Relaxed structures: S

Biaxial strain was applied to pure S in the (11-20) plane. Positive strain is tensile. The atoms and the rest of the lattice relaxed, so that the only stress is the imposed one.

S (R-3), relaxed in optPBE-vdW (VASP):
{"group": "R-3", "cell": {"a": 10.919, "c": 4.376}, "sites": [["S", "18f", 0.0415, 0.19, 0.1033]]}

S (R-3), relaxed in r2SCAN+rVV10 (VASP):
{"group": "R-3", "cell": {"a": 10.717, "c": 4.169}, "sites": [["S", "18f", 0.0425, 0.1913, 0.1059]]}

S (R-3), -0.75% biaxial strain in the (11-20) plane, relaxed in HSE06+D3 (VASP) (doubtful: two programs disagree under rev-vdW-DF2):
{"group": "P-1", "cell": {"a": 4.498, "b": 6.439, "c": 6.479, "alpha": 114.68, "beta": 103.15, "gamma": 103.47}, "sites": [["S", "2i", 0.0904, 0.3316, 0.2292], ["S", "2i", 0.1422, 0.2306, 0.8994], ["S", "2i", 0.2403, 0.0993, 0.3284]]}

S (R-3), -0.75% biaxial strain in the (11-20) plane, relaxed in rev-vdW-DF2 (VASP) (doubtful: two programs disagree under rev-vdW-DF2):
{"group": "P-1", "cell": {"a": 4.143, "b": 6.238, "c": 6.285, "alpha": 115.15, "beta": 102.45, "gamma": 102.79}, "sites": [["S", "2i", 0.0872, 0.3487, 0.2368], ["S", "2i", 0.1542, 0.2383, 0.8905], ["S", "2i", 0.2601, 0.1083, 0.3449]]}

S (R-3), -0.75% biaxial strain in the (11-20) plane, relaxed in r2SCAN+D3(BJ) (VASP) (doubtful: two programs disagree under rev-vdW-DF2):
{"group": "P-1", "cell": {"a": 4.149, "b": 6.296, "c": 6.344, "alpha": 115.23, "beta": 102.34, "gamma": 102.69}, "sites": [["S", "2i", 0.087, 0.3417, 0.2334], ["S", "2i", 0.1512, 0.235, 0.8942], ["S", "2i", 0.2531, 0.1048, 0.338]]}

S (R-3), -1.5% biaxial strain in the (11-20) plane, relaxed in HSE06+D3 (VASP) (doubtful: two programs disagree under rev-vdW-DF2):
{"group": "P-1", "cell": {"a": 4.464, "b": 6.39, "c": 6.474, "alpha": 114.57, "beta": 102.85, "gamma": 103.47}, "sites": [["S", "2i", 0.0918, 0.3334, 0.229], ["S", "2i", 0.1446, 0.2321, 0.8992], ["S", "2i", 0.2407, 0.0981, 0.327]]}

S (R-3), -1.5% biaxial strain in the (11-20) plane, relaxed in rev-vdW-DF2 (VASP) (doubtful: two programs disagree under rev-vdW-DF2):
{"group": "P-1", "cell": {"a": 4.112, "b": 6.191, "c": 6.286, "alpha": 115.07, "beta": 102.12, "gamma": 102.79}, "sites": [["S", "2i", 0.0883, 0.3509, 0.2366], ["S", "2i", 0.1574, 0.2396, 0.8908], ["S", "2i", 0.2595, 0.1071, 0.3434]]}

S (R-3), -1.5% biaxial strain in the (11-20) plane, relaxed in r2SCAN+D3(BJ) (VASP) (doubtful: two programs disagree under rev-vdW-DF2):
{"group": "P-1", "cell": {"a": 4.118, "b": 6.248, "c": 6.346, "alpha": 115.16, "beta": 102.0, "gamma": 102.69}, "sites": [["S", "2i", 0.0881, 0.3439, 0.2332], ["S", "2i", 0.1546, 0.2364, 0.8944], ["S", "2i", 0.2523, 0.1036, 0.3365]]}

S (R-3), -2.25% biaxial strain in the (11-20) plane, relaxed in HSE06+D3 (VASP) (doubtful: two programs disagree under rev-vdW-DF2):
{"group": "P-1", "cell": {"a": 4.43, "b": 6.342, "c": 6.484, "alpha": 114.53, "beta": 102.45, "gamma": 103.47}, "sites": [["S", "2i", 0.093, 0.3356, 0.2286], ["S", "2i", 0.1486, 0.2338, 0.8998], ["S", "2i", 0.239, 0.0965, 0.3251]]}

S (R-3), -2.25% biaxial strain in the (11-20) plane, relaxed in rev-vdW-DF2 (VASP) (doubtful: two programs disagree under rev-vdW-DF2):
{"group": "P-1", "cell": {"a": 4.081, "b": 6.144, "c": 6.289, "alpha": 114.99, "beta": 101.8, "gamma": 102.79}, "sites": [["S", "2i", 0.0891, 0.353, 0.2364], ["S", "2i", 0.1607, 0.241, 0.8912], ["S", "2i", 0.2589, 0.106, 0.3421]]}

S (R-3), -2.25% biaxial strain in the (11-20) plane, relaxed in r2SCAN+D3(BJ) (VASP) (doubtful: two programs disagree under rev-vdW-DF2):
{"group": "P-1", "cell": {"a": 4.087, "b": 6.201, "c": 6.35, "alpha": 115.11, "beta": 101.65, "gamma": 102.69}, "sites": [["S", "2i", 0.0891, 0.3462, 0.233], ["S", "2i", 0.1581, 0.2379, 0.8949], ["S", "2i", 0.2512, 0.1024, 0.3351]]}

S (R-3), -2.25% biaxial strain in the (11-20) plane, relaxed in optPBE-vdW (VASP):
{"group": "P-1", "cell": {"a": 4.279, "b": 6.324, "c": 6.48, "alpha": 114.83, "beta": 101.92, "gamma": 103.04}, "sites": [["S", "2i", 0.0911, 0.3452, 0.2308], ["S", "2i", 0.1548, 0.2357, 0.8935], ["S", "2i", 0.2496, 0.1029, 0.3333]]}

S (R-3), -2.25% biaxial strain in the (11-20) plane, relaxed in r2SCAN+rVV10 (VASP):
{"group": "P-1", "cell": {"a": 4.076, "b": 6.199, "c": 6.35, "alpha": 115.13, "beta": 101.61, "gamma": 102.66}, "sites": [["S", "2i", 0.0887, 0.3467, 0.2333], ["S", "2i", 0.1588, 0.2382, 0.8947], ["S", "2i", 0.252, 0.1027, 0.3355]]}

S (R-3), -2.25% biaxial strain in the (11-20) plane, other dimensions held, relaxed in HSE06+D3 (VASP) (doubtful: two programs disagree under rev-vdW-DF2):
{"group": "P-1", "cell": {"a": 4.43, "b": 6.342, "c": 6.445, "alpha": 114.33, "beta": 103.24, "gamma": 103.47}, "sites": [["S", "2i", 0.0867, 0.231, 0.3293], ["S", "2i", 0.137, 0.8943, 0.2295], ["S", "2i", 0.2473, 0.3347, 0.1006]]}

S (R-3), -2.25% biaxial strain in the (11-20) plane, other dimensions held, relaxed in rev-vdW-DF2 (VASP) (doubtful: two programs disagree under rev-vdW-DF2):
{"group": "P-1", "cell": {"a": 4.081, "b": 6.144, "c": 6.245, "alpha": 114.81, "beta": 102.58, "gamma": 102.79}, "sites": [["S", "2i", 0.0835, 0.2387, 0.3467], ["S", "2i", 0.1488, 0.8849, 0.2372], ["S", "2i", 0.2681, 0.3508, 0.1096]]}

S (R-3), -2.25% biaxial strain in the (11-20) plane, other dimensions held, relaxed in r2SCAN+D3(BJ) (VASP) (doubtful: two programs disagree under rev-vdW-DF2):
{"group": "P-1", "cell": {"a": 4.086, "b": 6.201, "c": 6.303, "alpha": 114.88, "beta": 102.48, "gamma": 102.69}, "sites": [["S", "2i", 0.0834, 0.2353, 0.3396], ["S", "2i", 0.1451, 0.8885, 0.2339], ["S", "2i", 0.2614, 0.3442, 0.1062]]}
